Monoclinic La8P2Te4SeS from first principles

This crystal was built from La4SbTe2Se (P2/m) by replacing 50% of the Se by S in an ordered pattern, then replacing Sb by P.

r2SCAN: meta-GGA DFT, gave the structure
HSE06: hybrid DFT, relaxed for itself
PBEsol: plane-wave DFT, relaxed for itself
PET-OMat-S: machine-learned potential, relaxed for itself

Computing times, on virtual CPUs of a shared AMD EPYC server
Method | k-points | One run
r2SCAN | 5×5×5 | 2.3 min on 2 CPUs
PBEsol | 5×5×5 | 2.7 min on 1 CPU
r2SCAN+SOC | 5×5×5 | 3.7 min on 6 CPUs
HSE06 | 5×5×5 | 68 s on 16 CPUs
PET-OMat-S | n/a | 1.4 s on 1 CPU
One run is the wall time to compute the 16-atom cell from scratch, at fixed geometry with those k-points, plus any analysis of its bands, orbitals and charges, which differs between methods.

The formation energy's elemental references include orthorhombic P and the S8 molecule. HSE06 tends to make a metal's bands too wide and its moments too large, so a GGA is often nearer to measurement. The density of states is a broadened average over interpolated bands, and can be 20% or more from the value at the Fermi level itself.

Monoclinic, C2/m (No. 12), with a = 15.162 Å, b = 8.755 Å, c = 8.966 Å, β = 124.3°
S 2b (0, 1/2, 0)
Se 2a (0, 0, 0)
P 4e (1/4, 1/4, 0)
Te 2c (0, 0, 1/2), 2d (0, 1/2, 1/2), 4f (1/4, 1/4, 1/2)
La 8j (0.4858, 0.245, 0.217), 4i (0.7394, 0, 0.214), 4i (0.2433, 0, 0.217)

At 0 K, PBEsol finds no imaginary vibration at the zone centre.

Property | r2SCAN | HSE06 | PBEsol | PET-OMat-S
Formation energy (eV/atom) | −2.016 | −1.987 | −1.777 | −1.765
Volume per atom (Å³) | 30.71 | 30.27 | 29.31 | 30.53
Bulk modulus (GPa) | 65 | n/a | 70 | 60
Density of states within 0.4 eV of E_F (states/eV per atom) | 0.45 | 0.34 | 0.46 | n/a
Shear modulus (GPa) | 36 | n/a | 36 | 30
Debye temperature from elasticity (K) | 259 | n/a | 258 | 236
Highest phonon at Γ (cm⁻¹) | n/a | n/a | 265 | 256

It has no band gap in r2SCAN, and the states at the Fermi level are mainly La d. It has none in HSE06 either.